Relaxed structures: Ga7N2P5

The amount of Cd in Ga7N2P5 was varied, by putting it in place of one Ga atom (site 4 of 4) in cells of 70, 28 and 14 atoms. In each cell the atoms and the lattice relaxed.

Ga7N2P5 (I-4m2), relaxed in vdW-DF3-opt2 (Quantum ESPRESSO):
{"group": "I-4m2", "cell": {"a": 3.694, "c": 36.071}, "sites": [["Ga", "2a", 0, 0, 0], ["Ga", "4e", 0, 0, 0.1326], ["Ga", "4e", 0, 0, 0.2893], ["Ga", "4e", 0, 0, 0.4219], ["N", "4f", 0, 0.5, 0.1054], ["P", "2c", 0, 0.5, 0.25], ["P", "4f", 0, 0.5, 0.539], ["P", "4f", 0, 0.5, 0.6717]]}

Ga7N2P5 (I-4m2), relaxed in r2SCAN+rVV10 (our DFT code):
{"group": "I-4m2", "cell": {"a": 3.672, "c": 35.785}, "sites": [["Ga", "2a", 0, 0, 0], ["Ga", "4e", 0, 0, 0.1323], ["Ga", "4e", 0, 0, 0.2894], ["Ga", "4e", 0, 0, 0.4217], ["N", "4f", 0, 0.5, 0.1053], ["P", "2c", 0, 0.5, 0.25], ["P", "4f", 0, 0.5, 0.5391], ["P", "4f", 0, 0.5, 0.6715]]}

Ga7N2P5 (I-4m2), relaxed in HSE06 (our DFT code):
{"group": "I-4m2", "cell": {"a": 3.684, "c": 35.999}, "sites": [["Ga", "2b", 0, 0, 0.5], ["Ga", "4e", 0, 0, 0.0784], ["Ga", "4e", 0, 0, 0.2106], ["Ga", "4e", 0, 0, 0.3678], ["N", "4f", 0, 0.5, 0.6053], ["P", "2d", 0, 0.5, 0.75], ["P", "4f", 0, 0.5, 0.0391], ["P", "4f", 0, 0.5, 0.1714]]}

Cd substituting for Ga (site 4 of 4) in Ga7N2P5 (I-4m2), 2.86% Cd, relaxed in r2SCAN (our DFT code):
70
Lattice="-7.3417 3.6868 0 -3.6693 -7.3706 0 1.8362 -5.5287 18.0896" pbc="T T T"
Ga -3.675 -7.368 0.007
Ga -7.34 -3.684 0.009
Ga -3.664 -3.688 0.007
Ga -7.339 0.005 0.005
Ga -3.673 -0.003 0.005
P -7.338 -5.53 1.408
P -3.67 -5.528 1.412
P -7.343 -1.839 1.408
P -3.673 -1.844 1.41
P -7.339 1.846 1.41
Ga -5.504 -5.523 2.82
Ga -9.177 -1.845 2.82
Ga -5.51 -1.838 2.82
Ga -1.835 -1.842 2.817
Ga -5.502 1.84 2.82
N -5.499 -7.367 3.789
N -9.167 -3.692 3.795
N -5.514 -3.677 3.795
N -1.84 -3.689 3.789
N -5.506 0.001 3.797
Ga -3.66 -7.38 4.76
Ga -7.34 -3.684 4.78
Ga -3.679 -3.676 4.76
Ga -7.351 -0.005 4.764
Ga -3.661 0.007 4.764
P -3.67 -5.528 6.143
P -7.345 -5.532 6.191
P -0.018 -1.856 6.174
P -7.336 -1.837 6.191
P -3.652 -1.829 6.174
Ga -9.199 -5.543 7.591
Ga -5.484 -5.544 7.579
Ga -1.855 -5.512 7.579
Ga -5.482 -1.825 7.591
Ga -1.835 -1.842 7.624
P -1.93 -7.366 8.927
P -5.409 -3.69 8.927
P -5.527 -7.363 9.04
P -1.812 -3.692 9.04
P -5.506 0.001 9.045
Ga -7.349 -7.382 10.511
Ga -3.669 -7.358 10.467
Cd -7.34 -3.684 10.467
Ga -3.67 -3.698 10.467
Ga 0.01 -3.674 10.511
P -3.662 -9.183 11.885
P -3.67 -5.528 11.882
P -3.677 -1.872 11.885
P -7.339 -5.609 11.977
P 0 -5.446 11.977
Ga -5.504 -9.213 13.318
Ga -1.835 -9.229 13.342
Ga -5.497 -5.55 13.336
Ga -1.842 -5.505 13.336
Ga -5.504 -1.826 13.342
N -9.175 -7.37 14.334
N -5.483 -7.393 14.313
N -1.839 -7.367 14.301
N -5.5 -3.688 14.301
N -1.857 -3.663 14.313
Ga -3.676 -11.061 15.285
Ga -7.333 -7.365 15.285
Ga -3.66 -7.381 15.286
Ga 0.001 -7.371 15.264
Ga -3.679 -3.675 15.286
P -7.343 -9.206 16.698
P -3.666 -9.22 16.698
P -7.335 -5.52 16.687
P -3.67 -5.528 16.686
P -0.005 -5.536 16.687

Cd substituting for Ga (site 4 of 4) in Ga7N2P5 (I-4m2), 2.86% Cd, relaxed in PBEsol (our DFT code):
70
Lattice="-7.3261 3.6769 0 -3.6624 -7.3526 0 1.8318 -5.5148 18.0595" pbc="T T T"
Ga -3.669 -7.35 0.006
Ga -7.326 -3.676 0.009
Ga -3.656 -3.679 0.006
Ga -7.324 0.005 0.006
Ga -3.665 -0.004 0.006
P -7.323 -5.517 1.406
P -3.663 -5.514 1.41
P -7.328 -1.835 1.406
P -3.665 -1.84 1.409
P -7.323 1.841 1.409
Ga -5.493 -5.509 2.82
Ga -9.159 -1.842 2.82
Ga -5.499 -1.834 2.82
Ga -1.831 -1.838 2.817
Ga -5.49 1.834 2.82
N -5.488 -7.349 3.783
N -9.148 -3.684 3.789
N -5.503 -3.668 3.789
N -1.838 -3.68 3.783
N -5.494 0 3.791
Ga -3.654 -7.362 4.748
Ga -3.672 -3.667 4.748
Ga -7.326 -3.676 4.768
Ga -7.336 -0.007 4.752
Ga -3.653 0.007 4.752
P -3.663 -5.514 6.133
P -7.33 -5.518 6.182
P -0.019 -1.851 6.164
P -7.321 -1.834 6.182
P -3.643 -1.825 6.164
Ga -9.182 -5.531 7.578
Ga -5.474 -5.53 7.567
Ga -1.851 -5.499 7.567
Ga -5.469 -1.821 7.578
Ga -1.831 -1.838 7.612
P -1.921 -7.349 8.92
P -5.404 -3.68 8.92
P -5.518 -7.344 9.027
P -1.807 -3.684 9.027
P -5.494 0 9.031
Ga -3.664 -7.341 10.448
Cd -7.326 -3.676 10.445
Ga -3.661 -3.688 10.448
Ga -7.336 -7.361 10.493
Ga 0.011 -3.668 10.493
P -3.655 -9.163 11.866
P -3.663 -5.514 11.862
P -3.67 -1.866 11.866
P -7.326 -5.585 11.953
P 0 -5.443 11.953
Ga -5.494 -9.191 13.298
Ga -1.833 -9.207 13.325
Ga -5.486 -5.534 13.317
Ga -1.839 -5.494 13.317
Ga -5.492 -1.822 13.325
N -9.157 -7.352 14.308
N -5.473 -7.373 14.287
N -1.836 -7.349 14.276
N -5.489 -3.679 14.276
N -1.852 -3.655 14.287
Ga 0.001 -7.353 15.234
Ga -3.67 -11.035 15.253
Ga -3.654 -7.363 15.257
Ga -7.317 -7.346 15.253
Ga -3.671 -3.666 15.257
P -7.328 -9.183 16.668
P -3.659 -9.198 16.668
P -7.32 -5.506 16.658
P -3.663 -5.514 16.657
P -0.005 -5.522 16.658

Cd substituting for Ga (site 4 of 4) in Ga7N2P5 (I-4m2), 2.86% Cd, relaxed in r2SCAN+rVV10 (our DFT code):
70
Lattice="-7.323 3.6775 0 -3.6599 -7.3519 0 1.8315 -5.5147 18.0324" pbc="T T T"
Ga -3.666 -7.349 0.007
Ga -7.322 -3.675 0.009
Ga -3.654 -3.679 0.007
Ga -7.32 0.005 0.005
Ga -3.663 -0.003 0.005
P -7.319 -5.516 1.405
P -3.66 -5.514 1.408
P -7.324 -1.834 1.405
P -3.663 -1.84 1.407
P -7.32 1.842 1.407
Ga -5.49 -5.509 2.814
Ga -9.154 -1.841 2.814
Ga -5.496 -1.833 2.814
Ga -1.83 -1.838 2.81
Ga -5.488 1.835 2.814
N -5.484 -7.348 3.776
N -9.144 -3.683 3.783
N -5.5 -3.667 3.783
N -1.836 -3.679 3.776
N -5.492 0.001 3.784
Ga -3.651 -7.362 4.741
Ga -3.67 -3.666 4.741
Ga -7.332 -0.005 4.745
Ga -3.651 0.007 4.745
Ga -7.322 -3.675 4.761
P -3.66 -5.514 6.121
P -7.326 -5.518 6.17
P -0.018 -1.851 6.153
P -7.317 -1.832 6.17
P -3.642 -1.824 6.153
Ga -9.176 -5.53 7.566
Ga -5.47 -5.531 7.554
Ga -1.85 -5.497 7.554
Ga -5.468 -1.82 7.566
Ga -1.83 -1.838 7.599
P -1.924 -7.347 8.898
P -5.396 -3.681 8.898
P -5.513 -7.344 9.013
P -1.807 -3.683 9.013
P -5.492 0.001 9.018
Ga -3.659 -7.339 10.435
Cd -7.322 -3.675 10.434
Ga -3.662 -3.689 10.435
Ga -7.331 -7.362 10.479
Ga 0.01 -3.665 10.479
P -3.653 -9.16 11.849
P -3.66 -5.514 11.846
P -3.668 -1.867 11.849
P -7.32 -5.594 11.942
P 0 -5.434 11.942
Ga -5.49 -9.19 13.279
Ga -1.831 -9.206 13.304
Ga -5.483 -5.536 13.297
Ga -1.838 -5.492 13.297
Ga -5.489 -1.822 13.304
N -9.152 -7.351 14.289
N -5.469 -7.374 14.268
N -1.835 -7.348 14.255
N -5.486 -3.679 14.255
N -1.852 -3.654 14.268
Ga -3.667 -11.033 15.233
Ga -3.651 -7.363 15.236
Ga 0.001 -7.353 15.213
Ga -7.314 -7.346 15.233
Ga -3.669 -3.665 15.236
P -7.324 -9.183 16.644
P -3.656 -9.197 16.644
P -7.316 -5.506 16.633
P -3.66 -5.514 16.632
P -0.005 -5.522 16.633

Cd substituting for Ga (site 4 of 4) in Ga7N2P5 (I-4m2), 2.86% Cd, relaxed in HSE06 (our DFT code):
70
Lattice="-7.3454 3.6926 0 -3.6727 -7.3851 0 1.8364 -5.5388 18.1206" pbc="T T T"
Ga -3.678 -7.382 0.007
Ga -7.345 -3.693 0.009
Ga -3.667 -3.695 0.007
Ga -7.343 0.003 0.006
Ga -3.675 -0.003 0.006
P -7.343 -5.541 1.413
P -3.673 -5.539 1.415
P -7.347 -1.844 1.413
P -3.675 -1.848 1.415
P -7.343 1.848 1.415
Ga -5.508 -5.535 2.831
Ga -9.183 -1.85 2.831
Ga -5.513 -1.842 2.831
Ga -1.836 -1.846 2.828
Ga -5.505 1.842 2.831
N -5.504 -7.382 3.794
N -9.174 -3.7 3.801
N -5.517 -3.685 3.801
N -1.842 -3.696 3.794
N -5.509 0 3.802
Ga -3.665 -7.394 4.761
Ga -7.345 -3.693 4.781
Ga -3.681 -3.684 4.761
Ga -7.355 -0.007 4.764
Ga -3.663 0.007 4.764
P -7.35 -5.543 6.198
P -3.673 -5.539 6.15
P -0.019 -1.86 6.18
P -7.341 -1.842 6.198
P -3.653 -1.833 6.18
Ga -9.207 -5.555 7.603
Ga -5.489 -5.554 7.594
Ga -1.857 -5.523 7.594
Ga -5.484 -1.83 7.603
Ga -1.836 -1.846 7.637
P -1.934 -7.382 8.942
P -5.412 -3.696 8.942
P -5.533 -7.379 9.057
P -1.812 -3.699 9.057
P -5.509 0 9.06
Ga -7.357 -7.397 10.533
Ga -3.674 -7.372 10.487
Cd -7.345 -3.693 10.483
Ga -3.671 -3.705 10.487
Ga 0.011 -3.68 10.533
P -3.666 -9.201 11.909
P -3.673 -5.539 11.905
P -3.679 -1.877 11.909
P -7.346 -5.617 11.996
P 0.001 -5.461 11.996
Ga -5.509 -9.231 13.351
Ga -1.837 -9.248 13.374
Ga -5.504 -5.56 13.366
Ga -1.842 -5.518 13.366
Ga -5.508 -1.83 13.374
N -5.488 -7.406 14.337
N -1.841 -7.382 14.325
N -5.504 -3.696 14.325
N -1.857 -3.672 14.337
N -9.182 -7.385 14.358
Ga -3.68 -11.083 15.305
Ga -7.338 -7.38 15.305
Ga -3.664 -7.395 15.306
Ga 0 -7.385 15.286
Ga -3.681 -3.683 15.306
P -7.348 -9.225 16.722
P -3.67 -9.238 16.722
P -7.34 -5.531 16.713
P -3.673 -5.539 16.711
P -0.005 -5.546 16.713

Cd substituting for Ga (site 4 of 4) in Ga7N2P5 (I-4m2), 7.14% Cd, relaxed in r2SCAN (our DFT code):
28
Lattice="3.6698 3.6693 0 3.6698 -3.6694 0 -1.8349 -1.8347 -18.3316" pbc="T T T"
Ga 1.835 -1.835 -18.309
Ga 1.835 1.835 -18.313
P 1.837 -3.671 -16.903
P 1.833 0.002 -16.903
Ga 0 0 -15.492
Ga 3.67 0 -15.495
N 0.006 -1.835 -14.514
N 3.663 -1.834 -14.514
Ga 1.835 1.835 -13.557
Ga 1.835 -1.835 -13.526
P 1.835 -3.69 -12.123
P 1.835 0.02 -12.123
Ga 0 0 -10.704
Ga 3.67 0 -10.704
P 0.089 -1.835 -9.295
P 3.581 -1.835 -9.295
Ga 1.835 -1.835 -7.713
Cd 1.835 1.835 -7.732
P 1.835 -0.076 -6.166
P 5.505 0.076 -6.166
Ga 0 0 -4.757
Ga 3.67 0 -4.756
N 3.695 -1.835 -3.771
N 3.645 1.835 -3.771
Ga 1.835 -1.835 -2.81
Ga 1.835 1.835 -2.79
P 1.836 -0.005 -1.384
P 5.504 0.005 -1.384

Cd substituting for Ga (site 4 of 4) in Ga7N2P5 (I-4m2), 7.14% Cd, relaxed in PBEsol (our DFT code):
28
Lattice="3.6604 3.6596 0 3.6604 -3.6596 0 -1.8302 -1.8298 -18.2982" pbc="T T T"
Ga 1.83 -1.83 -18.277
Ga 1.83 1.83 -18.282
P 1.832 -3.662 -16.872
P 1.828 0.002 -16.872
Ga 0 0 -15.459
Ga 3.66 0 -15.462
N 0.007 -1.83 -14.486
N 3.654 -1.829 -14.486
Ga 1.83 -1.83 -13.502
Ga 1.83 1.83 -13.535
P 1.83 -3.68 -12.097
P 1.83 0.021 -12.097
Ga 0 0 -10.679
Ga 3.66 0 -10.68
P 0.083 -1.83 -9.269
P 3.577 -1.83 -9.269
Ga 1.83 -1.83 -7.697
Cd 1.83 1.83 -7.718
P 1.83 -0.068 -6.163
P 5.49 0.068 -6.163
Ga 0 0 -4.748
Ga 3.66 0 -4.748
N 3.685 -1.83 -3.768
N 3.636 1.83 -3.768
Ga 1.83 -1.83 -2.815
Ga 1.83 1.83 -2.79
P 1.831 -0.007 -1.385
P 5.489 0.007 -1.385

Cd substituting for Ga (site 4 of 4) in Ga7N2P5 (I-4m2), 7.14% Cd, relaxed in vdW-DF3-opt2 (Quantum ESPRESSO):
28
Lattice="3.6806 3.6808 0 3.6806 -3.6808 0 -1.8403 -1.8404 -18.4238" pbc="T T T"
Ga 1.84 -1.84 -18.402
Ga 1.84 1.84 -18.407
P 1.842 -3.683 -16.991
P 1.838 0.002 -16.991
Ga 0 0 -15.574
Ga 3.681 0 -15.577
N 0.007 -1.841 -14.586
N 3.674 -1.84 -14.586
Ga 1.84 -1.84 -13.586
Ga 1.84 1.84 -13.619
P 1.841 -3.702 -12.177
P 1.84 0.021 -12.177
Ga 0 0 -10.753
Ga 3.681 0 -10.753
P 0.083 -1.841 -9.336
P 3.597 -1.84 -9.336
Ga 1.84 -1.84 -7.753
Cd 1.84 1.84 -7.772
P 1.84 -0.07 -6.208
P 5.521 0.07 -6.208
Ga 0 0 -4.789
Ga 3.681 0 -4.789
N 3.706 -1.841 -3.793
N 3.656 1.841 -3.793
Ga 1.84 -1.84 -2.822
Ga 1.84 1.84 -2.801
P 1.841 -0.005 -1.39
P 5.52 0.005 -1.39

Cd substituting for Ga (site 4 of 4) in Ga7N2P5 (I-4m2), 7.14% Cd, relaxed in r2SCAN+rVV10 (our DFT code):
28
Lattice="3.6602 3.6591 0 3.6602 -3.6591 0 -1.8301 -1.8296 -18.2768" pbc="T T T"
Ga 1.83 -1.83 -18.255
Ga 1.83 1.83 -18.259
P 1.832 -3.661 -16.851
P 1.828 0.002 -16.851
Ga 0 0 -15.443
Ga 3.66 0 -15.446
N 0.007 -1.83 -14.471
N 3.654 -1.829 -14.471
Ga 1.83 -1.83 -13.488
Ga 1.83 1.83 -13.52
P 1.83 -3.68 -12.088
P 1.83 0.021 -12.088
Ga 0 0 -10.672
Ga 3.66 0 -10.672
P 0.088 -1.83 -9.266
P 3.572 -1.829 -9.266
Ga 1.83 -1.83 -7.69
Cd 1.83 1.83 -7.708
P 1.83 -0.075 -6.147
P 5.49 0.075 -6.147
Ga 0 0 -4.74
Ga 3.66 0 -4.74
N 3.685 -1.83 -3.76
N 3.635 1.83 -3.76
Ga 1.83 -1.83 -2.806
Ga 1.83 1.83 -2.784
P 1.831 -0.006 -1.381
P 5.489 0.006 -1.381

Cd substituting for Ga (site 4 of 4) in Ga7N2P5 (I-4m2), 7.14% Cd, relaxed in HSE06 (our DFT code):
28
Lattice="3.6662 3.6846 0 3.6663 -3.6846 0 -1.8331 -1.8423 -18.3526" pbc="T T T"
Ga 1.833 -1.842 -18.33
Ga 1.833 1.842 -18.335
P 1.835 -3.687 -16.922
P 1.832 0.002 -16.922
Ga 0 0 -15.503
Ga 3.666 0 -15.506
N 0.007 -1.843 -14.533
N 3.66 -1.842 -14.533
Ga 1.833 1.842 -13.58
Ga 1.833 -1.842 -13.547
P 1.833 -3.707 -12.145
P 1.833 0.022 -12.145
Ga 0 0 -10.714
Ga 3.666 0 -10.714
P 0.108 -1.842 -9.312
P 3.558 -1.842 -9.312
Ga 1.833 -1.842 -7.678
Cd 1.833 1.842 -7.748
P 1.833 -0.059 -6.173
P 5.499 0.059 -6.173
Ga 0 0 -4.755
Ga 3.666 0 -4.755
N 3.688 -1.843 -3.775
N 3.645 1.843 -3.775
Ga 1.833 -1.842 -2.821
Ga 1.833 1.842 -2.801
P 1.834 -0.005 -1.392
P 5.498 0.005 -1.392

Cd substituting for Ga (site 4 of 4) in Ga7N2P5 (I-4m2), 14.3% Cd, spin-polarized, relaxed in r2SCAN (our DFT code):
14
Lattice="0 -3.6564 0 -3.65 0 0 1.825 -1.8282 -18.7989" pbc="T T T"
Ga -1.825 -1.828 -18.751
P -1.825 -3.656 -17.338
Ga 0 -3.656 -15.922
N 0 -1.828 -14.94
Ga -1.825 -1.828 -13.959
P -1.825 -3.656 -12.54
Ga 0 -3.656 -11.11
P 0 -1.828 -9.704
Cd -1.825 -1.828 -7.915
P -1.825 -3.656 -6.161
Ga 0 -3.656 -4.751
N 0 -1.828 -3.754
Ga -1.825 -1.828 -2.784
P -1.825 -3.656 -1.363

Cd substituting for Ga (site 4 of 4) in Ga7N2P5 (I-4m2), 14.3% Cd, spin-polarized, relaxed in PBEsol (our DFT code):
14
Lattice="0 -3.6402 0 -3.6437 0 0 1.8219 -1.8201 -18.74" pbc="T T T"
Ga -1.822 -1.82 -18.698
P -1.822 -3.64 -17.281
Ga 0 -3.64 -15.862
N 0 -1.82 -14.885
Ga -1.822 -1.82 -13.908
P -1.822 -3.64 -12.485
Ga 0 -3.64 -11.056
P 0 -1.82 -9.647
Cd -1.822 -1.82 -7.897
P -1.822 -3.64 -6.163
Ga 0 -3.64 -4.751
N 0 -1.82 -3.757
Ga -1.822 -1.82 -2.795
P -1.822 -3.64 -1.365

Cd substituting for Ga (site 4 of 4) in Ga7N2P5 (I-4m2), 14.3% Cd, spin-polarized, relaxed in r2SCAN+rVV10 (our DFT code):
14
Lattice="0 -3.6449 0 -3.6377 0 0 1.8189 -1.8224 -18.7532" pbc="T T T"
Ga -1.819 -1.822 -18.705
P -1.819 -3.645 -17.295
Ga 0 -3.645 -15.881
N 0 -1.822 -14.903
Ga -1.819 -1.822 -13.927
P -1.819 -3.645 -12.511
Ga 0 -3.645 -11.082
P 0 -1.822 -9.678
Cd -1.819 -1.822 -7.895
P -1.819 -3.645 -6.148
Ga 0 -3.645 -4.737
N 0 -1.822 -3.746
Ga -1.819 -1.822 -2.78
P -1.819 -3.645 -1.36
